Relaxed structures: WGeSi

Films of WGeSi with (010) faces were cut to different thicknesses. Each has the bulk's composition, and bare surfaces. Indices refer to the conventional cell of the ordered crystal (Fmm2). On the tetragonal axes of the simpler crystal in which Si and Ge aren't told apart, (010) is of the type {110}. The in-plane lattice was held at the bulk's, and all atoms relaxed.

The (010) surface of WGeSi (Fmm2), 7.0 Å film, relaxed in PBE (GPAW):
9
Lattice="4.651 0 0 -2.3255 4.0349 0 0 0 17.7276" pbc="T T F"
Ge 0 2.801 6.224
Si 2.325 1.299 6.626
W 2.325 3.99 6.731
Ge 0 1.359 8.864
Si 2.325 2.685 8.864
W 0 3.986 8.864
W 2.325 3.99 10.997
Si 2.325 1.299 11.101
Ge 0 2.801 11.503

The (010) surface of WGeSi (Fmm2), 14.0 Å film, relaxed in PBE (GPAW):
18
Lattice="4.651 0 0 -2.3255 4.0349 0 0 0 24.7085" pbc="T T F"
Ge 0 2.768 6.234
Si 2.325 1.285 6.623
W 2.325 3.999 6.681
Ge 0 1.371 8.8
W 2.325 0.017 8.917
Si 2.325 2.723 8.855
Si 2.325 1.309 11.141
Ge 0 2.676 11.228
W 2.325 4.027 11.2
Ge 2.325 2.676 13.48
W 0 4.027 13.509
Si 0 1.309 13.568
W 0 0.017 15.792
Ge 2.325 1.371 15.909
Si 0 2.723 15.854
W 0 3.999 18.027
Si 0 1.285 18.085
Ge 2.325 2.768 18.474

The (010) surface of WGeSi (Fmm2), 20.9 Å film, relaxed in PBE (GPAW):
27
Lattice="4.651 0 0 -2.3255 4.0349 0 0 0 31.6894" pbc="T T F"
Ge 0 2.767 6.245
Si 2.325 1.288 6.626
W 2.325 4.005 6.688
Ge 0 1.377 8.802
W 2.325 0.021 8.92
Si 2.325 2.724 8.857
Si 2.325 1.314 11.136
Ge 0 2.68 11.223
W 2.325 4.028 11.203
Ge 2.325 2.683 13.473
W 0 4.024 13.525
Si 0 1.302 13.554
W 0 0.031 15.845
Ge 2.325 1.344 15.845
Si 0 2.722 15.845
Si 0 1.302 18.135
Ge 2.325 2.683 18.216
W 0 4.024 18.164
Ge 0 2.68 20.466
W 2.325 4.028 20.486
Si 2.325 1.314 20.553
W 2.325 0.021 22.769
Si 2.325 2.724 22.833
Ge 0 1.377 22.887
W 2.325 4.005 25.002
Si 2.325 1.288 25.063
Ge 0 2.767 25.445
